Relaxed structures: Ba6Ni5O15

In Ba6Ni5O15, every Ni atom was replaced by Pd or Pt. Each began in the structure of Ba6Ni5O15, and the atoms and the lattice relaxed within its symmetry.

Ba6Ni5O15 (R32), spin-polarized, relaxed in r2SCAN (our DFT code):
{"group": "R32", "cell": {"a": 9.931, "c": 12.725}, "sites": [["Ba", "9d", 0, 0.6493, 0], ["Ba", "9e", 0, 0.3356, 0.5], ["Ni", "3a", 0, 0, 0], ["Ni", "6c", 0, 0, 0.21], ["Ni", "6c", 0, 0, 0.4049], ["O", "9e", 0, 0.8564, 0.5], ["O", "18f", 0.0075, 0.1497, 0.6867], ["O", "18f", 0.014, 0.8601, 0.1237]]}

Ba6Ni5O15 (R32), spin-polarized, relaxed in PBEsol (our DFT code):
{"group": "R32", "cell": {"a": 9.803, "c": 12.718}, "sites": [["Ba", "9d", 0, 0.6504, 0], ["Ba", "9e", 0, 0.3362, 0.5], ["Ni", "3a", 0, 0, 0], ["Ni", "6c", 0, 0, 0.2104], ["Ni", "6c", 0, 0, 0.4048], ["O", "9e", 0, 0.8542, 0.5], ["O", "18f", 0.0061, 0.1507, 0.6874], ["O", "18f", 0.0086, 0.8567, 0.1226]]}

Ba6Ni5O15 (R32), spin-polarized, relaxed in vdW-DF2 (VASP):
{"group": "R32", "cell": {"a": 10.167, "c": 13.189}, "sites": [["Ba", "9d", 0, 0.6498, 0], ["Ba", "9e", 0, 0.3356, 0.5], ["Ni", "3a", 0, 0, 0], ["Ni", "6c", 0, 0, 0.21], ["Ni", "6c", 0, 0, 0.4049], ["O", "9e", 0, 0.8546, 0.5], ["O", "18f", 0.0074, 0.1518, 0.6868], ["O", "18f", 0.0129, 0.8583, 0.1232]]}

Ba6Pd5O15 (R32), unstable to distortion according to a learned potential, relaxed in PBEsol (our DFT code):
{"group": "R32", "cell": {"a": 9.849, "c": 13.851}, "sites": [["Ba", "9d", 0, 0.6546, 0], ["Ba", "9e", 0, 0.338, 0.5], ["O", "9e", 0, 0.8465, 0.5], ["O", "18f", 0.0039, 0.8461, 0.1235], ["O", "18f", 0.0049, 0.1582, 0.6894], ["Pd", "3a", 0, 0, 0], ["Pd", "6c", 0, 0, 0.2103], ["Pd", "6c", 0, 0, 0.4043]]}

Ba6Pd5O15 (R32), unstable to distortion according to a learned potential, relaxed in vdW-DF2 (VASP):
{"group": "R32", "cell": {"a": 10.23, "c": 14.342}, "sites": [["Ba", "9d", 0, 0.6532, 0], ["Ba", "9e", 0, 0.3374, 0.5], ["O", "9e", 0, 0.846, 0.5], ["O", "18f", 0.0059, 0.8458, 0.1245], ["O", "18f", 0.006, 0.1601, 0.6888], ["Pd", "3a", 0, 0, 0], ["Pd", "6c", 0, 0, 0.2104], ["Pd", "6c", 0, 0, 0.4044]]}

Ba6Pt5O15 (R32), unstable to distortion according to a learned potential, relaxed in PBEsol (our DFT code):
{"group": "R32", "cell": {"a": 9.779, "c": 14.394}, "sites": [["Ba", "9d", 0, 0.6594, 0], ["Ba", "9e", 0, 0.34, 0.5], ["O", "9e", 0, 0.8482, 0.5], ["O", "18f", 0.0024, 0.8465, 0.1228], ["O", "18f", 0.0035, 0.1558, 0.691], ["Pt", "3a", 0, 0, 0], ["Pt", "6c", 0, 0, 0.2104], ["Pt", "6c", 0, 0, 0.404]]}

Ba6Pt5O15 (R32), unstable to distortion according to a learned potential, relaxed in vdW-DF2 (VASP):
{"group": "R32", "cell": {"a": 10.164, "c": 14.874}, "sites": [["Ba", "9d", 0, 0.658, 0], ["Ba", "9e", 0, 0.3394, 0.5], ["O", "9e", 0, 0.8476, 0.5], ["O", "18f", 0.0035, 0.8456, 0.1245], ["O", "18f", 0.0044, 0.1578, 0.6902], ["Pt", "3a", 0, 0, 0], ["Pt", "6c", 0, 0, 0.2107], ["Pt", "6c", 0, 0, 0.4042]]}

Ba6Pt5O15 (R32), held on the lattice of Ba6Ni5O15, relaxed in r2SCAN (our DFT code):
{"group": "R32", "cell": {"a": 9.931, "c": 12.725}, "sites": [["Ba", "9d", 0, 0.6478, 0], ["Ba", "9e", 0, 0.333, 0.5], ["O", "9e", 0, 0.8414, 0.5], ["O", "18f", 0.009, 0.1672, 0.6877], ["O", "18f", 0.0097, 0.8413, 0.1258], ["Pt", "3a", 0, 0, 0], ["Pt", "6c", 0, 0, 0.2084], ["Pt", "6c", 0, 0, 0.4034]]}

Ba6Pt5O15 (R32), held on the lattice of Ba6Ni5O15, relaxed in PBEsol (our DFT code):
{"group": "R32", "cell": {"a": 9.803, "c": 12.718}, "sites": [["Ba", "9d", 0, 0.6482, 0], ["Ba", "9e", 0, 0.3334, 0.5], ["O", "9e", 0, 0.8397, 0.5], ["O", "18f", 0.0087, 0.8398, 0.1253], ["O", "18f", 0.0089, 0.1686, 0.6878], ["Pt", "3a", 0, 0, 0], ["Pt", "6c", 0, 0, 0.2086], ["Pt", "6c", 0, 0, 0.4035]]}

Ba6Pt5O15 (R32), held on the lattice of Ba6Ni5O15, relaxed in vdW-DF2 (VASP):
{"group": "R32", "cell": {"a": 10.166, "c": 13.189}, "sites": [["Ba", "9d", 0, 0.6489, 0], ["Ba", "9e", 0, 0.3332, 0.5], ["O", "9e", 0, 0.84, 0.5], ["O", "18f", 0.0092, 0.1694, 0.6871], ["O", "18f", 0.0106, 0.8405, 0.1266], ["Pt", "3a", 0, 0, 0], ["Pt", "6c", 0, 0, 0.2088], ["Pt", "6c", 0, 0, 0.4035]]}
